Computed properties of BaTl2W2O8 (R-3m)

BaTl2W2O8 was modelled from BaTl2Mo2O8 (R-3m) by replacing Mo by W.

How was it computed?
HSE06: hybrid DFT (VASP), gave the structure
r2SCAN: meta-GGA DFT (VASP), relaxed for itself
SevenNet-0: machine-learned potential, relaxed for itself

Computing times, on virtual CPUs of a shared Intel Xeon server
Method | k-points | One run
HSE06 (VASP) | 3×3×3 | 27 min on 16 CPUs
r2SCAN (VASP) | 5×5×5 | 4.2 min on 6 CPUs
DD-RSH-CAM (VASP) | 3×3×3 | 22 min on 16 CPUs
SevenNet-0 | n/a | under 1 s on 1 CPU
One run is the wall time to compute the 13-atom cell from scratch, at fixed geometry with those k-points, plus any analysis of its bands, orbitals and charges, which differs between methods. One run of DD-RSH-CAM (VASP) leaves out the run for its permittivity. Semilocal runs correct the energies, forces and stresses of HSE06 (VASP) for a coarse k-mesh, and a single run's time leaves them out.

A machine-learned potential finds that this structure, once disturbed, distorts and gains at least 9 meV per atom. Spin-orbit coupling is left out of the properties listed below, though the crystal holds Tl and W. The HSE06 k-mesh is coarse, which can put its gap about 0.05 eV off.

Where are the atoms?
data_BaTl2W2O8
_symmetry_space_group_name_H-M 'R-3m'
_symmetry_Int_Tables_number 166
_cell_length_a 6.215
_cell_length_b 6.215
_cell_length_c 22.031
_cell_angle_alpha 90
_cell_angle_beta 90
_cell_angle_gamma 120
loop_
_atom_site_label
_atom_site_fract_x
_atom_site_fract_y
_atom_site_fract_z
O1 0 0 0.3189
O2 0.1757 0.3514 0.091
W1 0 0 0.3992
Ba1 0 0 0
Tl1 0 0 0.1942

Ba has 6 O at 2.76 Å; W has 4 O at 1.77 to 1.79 Å.

What does the calculation predict?
Method | Band gap (eV) | Formation energy (eV/atom) | Volume per atom (Å³) | Harmonic-mean hole mass (m_e)
HSE06 | 5.15 | −2.092 | 18.90 | n/a
r2SCAN | 4.40 | −2.257 | 18.25 | 1.24
SevenNet-0 | n/a | n/a | 19.76 | n/a

In HSE06 the gap is indirect.

What is known of its stability?
At 0 K, SevenNet-0 finds it unstable, with imaginary vibration at the zone centre (down to 42i cm⁻¹).